Relaxed structures: ScN

In ScN, every Sc atom was replaced by Al, Ga or In. Each began in the structure of ScN, and the atoms and the lattice relaxed within its symmetry.

ScN (Fm-3m), relaxed in RPBE (GPAW):
{"group": "Fm-3m", "cell": {"a": 4.54}, "sites": [["N", "4b", 0, 0, 0.5], ["Sc", "4a", 0, 0, 0]]}

InN (Fm-3m), relaxed in RPBE (GPAW):
{"group": "Fm-3m", "cell": {"a": 4.733}, "sites": [["In", "4a", 0, 0, 0], ["N", "4b", 0, 0, 0.5]]}

InN (Fm-3m), relaxed in PBE (CP2K):
{"group": "Fm-3m", "cell": {"a": 4.73}, "sites": [["In", "4a", 0, 0, 0], ["N", "4b", 0, 0, 0.5]]}

GaN (Fm-3m), held on the lattice of ScN, relaxed in PBEsol (VASP):
{"group": "Fm-3m", "cell": {"a": 4.473}, "sites": [["Ga", "4a", 0, 0, 0], ["N", "4b", 0, 0, 0.5]]}
